Relaxed structures: YLuTa2O8

In YLuTa2O8, every Y atom was replaced by Sc or La. Each began in the structure of YLuTa2O8, and the atoms and the lattice relaxed within its symmetry.

ScLuTa2O8 (P2), relaxed in PBE (VASP):
{"group": "P2", "cell": {"a": 4.937, "b": 5.791, "c": 5.216, "beta": 92.23}, "sites": [["Lu", "1b", 0, 0.8142, 0.5], ["O", "2e", 0.2371, 0.1214, 0.3424], ["O", "2e", 0.2395, 0.8869, 0.8587], ["O", "2e", 0.2773, 0.3938, 0.8076], ["O", "2e", 0.2945, 0.6002, 0.3081], ["Sc", "1a", 0, 0.1834, 0], ["Ta", "1c", 0.5, 0.6753, 0], ["Ta", "1d", 0.5, 0.3225, 0.5]]}

LaLuTa2O8 (P2), relaxed in PBE (VASP):
{"group": "P2", "cell": {"a": 5.215, "b": 5.708, "c": 5.393, "beta": 95.97}, "sites": [["La", "1a", 0, 0.2291, 0], ["Lu", "1b", 0, 0.7814, 0.5], ["O", "2e", 0.2498, 0.0954, 0.3713], ["O", "2e", 0.2505, 0.8917, 0.8464], ["O", "2e", 0.2687, 0.5789, 0.2634], ["O", "2e", 0.291, 0.4287, 0.7622], ["Ta", "1c", 0.5, 0.6839, 0], ["Ta", "1d", 0.5, 0.3163, 0.5]]}
